Cu3AuSn4Sb4 (P-43m)

This crystal was derived from AgSnSb (F-43m) by replacing Ag by Au, then replacing 75% of the Au by Cu in an ordered pattern.

How was it computed?
The geometry is from r2SCAN (our DFT code, 500 eV cutoff) under symmetry constraints. Values from the hybrid HSE06 (our DFT code), PBEsol (our DFT code) and the machine-learned potential SevenNet-0 follow a separate relaxation.

Computing times, on virtual CPUs of a shared AMD EPYC server
Method | k-points | One run
r2SCAN (our DFT code) | 5×5×5 | 82 s on 1 CPU
r2SCAN (VASP) | 5×5×5 | not given
PBEsol (our DFT code) | 5×5×5 | 45 s on 1 CPU
r2SCAN+rVV10 (VASP) | 5×5×5 | not given
HSE06 (our DFT code) | 5×5×5 | 70 s on 8 CPUs
SevenNet-0 | n/a | under 1 s on 1 CPU
One run is the wall time to compute the 12-atom cell from scratch, at fixed geometry with those k-points, plus any analysis of its bands, orbitals and charges, which differs between methods.

Where are the atoms?
{"space_group": "P-43m (No. 215)", "abc_angstrom": [6.59, 6.59, 6.59], "angles": [90, 90, 90], "sites": [["Cu", "3d", 0, 0, 0.5], ["Au", "1b", 0.5, 0.5, 0.5], ["Sn", "4e", 0.2453, 0.2453, 0.7547], ["Sb", "4e", 0.2434, 0.2434, 0.2434]]}

What does the calculation predict?
Property | r2SCAN | HSE06 | PBEsol | SevenNet-0
Formation energy (eV/atom) | 0.102 | 0.050 | 0.018 | 0.031
Volume per atom (Å³) | 23.85 | 24.03 | 23.26 | 24.32
Bulk modulus (GPa) | n/a | 68 | 75 | n/a
Shear modulus (GPa) | n/a | 15 | 10 | n/a

It has no band gap in r2SCAN. It has none in HSE06 either.

What is known of its stability?
At 0 K, r2SCAN finds no imaginary vibration at the zone centre, though SevenNet-0 finds almost no stiffness against one strain. In r2SCAN it is unstable against its elements.